Relaxed structures: Sn3PbO4

In Sn3PbO4, every Sn atom was replaced by Mg, Cu or Zn. Each began in the structure of Sn3PbO4, and the atoms and the lattice relaxed within its symmetry.

Cu3PbO4 (Cm), held on the lattice of Sn3PbO4, spin-polarized, relaxed in rev-vdW-DF2 (VASP):
{"group": "Cm", "cell": {"a": 5.12, "b": 4.714, "c": 12.058, "beta": 91.38}, "sites": [["Cu", "2a", 0.0612, 0.5, 0.8453], ["Cu", "2a", 0.3371, 0.5, 0.3642], ["Cu", "2a", 0.4316, 0, 0.2459], ["O", "2a", 0.0563, 0, 0.2432], ["O", "2a", 0.1967, 0, 0.8592], ["O", "2a", 0.4373, 0, 0.0911], ["O", "2a", 0.4858, 0, 0.3969], ["Pb", "2a", 0.4939, 0.5, 0.0373]]}
